PdCuBiO (P4/nmm)

This crystal was derived from PdCuAsO (P4/nmm) by replacing As by Bi.

How was it computed?
r2SCAN: meta-GGA DFT (our DFT code), gave the structure
HSE06: hybrid DFT (our DFT code), relaxed for itself
PBEsol: plane-wave DFT (our DFT code), relaxed for itself
r2SCAN+SOC: meta-GGA DFT (our DFT code), relaxed for itself

Computing times, on virtual CPUs of a shared AMD EPYC server
Method | k-points | One run
r2SCAN (our DFT code) | 10×10×5 | 70 s on 1 CPU
r2SCAN (VASP) | 10×10×5 | not given
PBEsol (our DFT code) | 10×10×5 | 46 s on 1 CPU
MS-PBEl (VASP) | 10×10×5 | not given
r2SCAN+SOC (our DFT code) | 10×10×5 | 92 s on 2 CPUs
HSE06 (our DFT code) | 8×8×4 | 68 s on 6 CPUs
PBEsol+DMFT (w2dynamics) | 10×10×4 | not given
One run is the wall time to compute the 8-atom cell from scratch, at fixed geometry with those k-points, plus any analysis of its bands, orbitals and charges, which differs between methods. DMFT's k-points and times are for primitive cells, which can have fewer atoms, and one run covers its bands and all the iterations of its loop.

HSE06 tends to make a metal's bands too wide and its moments too large, so a GGA is often nearer to measurement. The density of states is a broadened average over interpolated bands, and can be 20% or more from the value at the Fermi level itself.

Where are the atoms?
The crystal is tetragonal (P4/nmm). Its primitive cell in POSCAR format:
PdCuBiO
1.0
3.9372 0 0
0 3.9372 0
0 0 9.6485
O Cu Bi Pd
2 2 2 2
Direct
0 0 0.5
0.5 0.5 0.5
0.5 0 0.4976
0 0.5 0.5024
0.5 0 0.1981
0 0.5 0.8019
0 0 0
0.5 0.5 0

What does the calculation predict?
Property | r2SCAN | HSE06 | PBEsol | r2SCAN+SOC
Formation energy (eV/atom) | −0.314 | −0.216 | −0.265 | n/a
Volume per atom (Å³) | 18.70 | 18.85 | 18.13 | 19.14
Density of states at E_F (states/eV per atom) | 0.51 | 0.41 | 0.46 | 0.63
Highest phonon at Γ (cm⁻¹) | 538 | 540 | 531 | n/a

It has no band gap in r2SCAN. It has none in HSE06 either. Dynamical mean-field theory (PBEsol+DMFT in w2dynamics; U = 9.4 eV and J = 0.98 eV on Cu d; U = 5.2 eV and J = 0.7 eV on Pd d; a static U of 8 eV on O p) describes the paramagnet at 600 K. Such results depend on U and J, and some true Mott insulators stay metals. The paramagnet is a Fermi liquid. It has a mass enhancement of 1.4 and no large unscreened d moment.

What is known of its stability?
At 0 K, r2SCAN finds no imaginary vibration at the zone centre, though PBEsol finds almost no stiffness against one strain.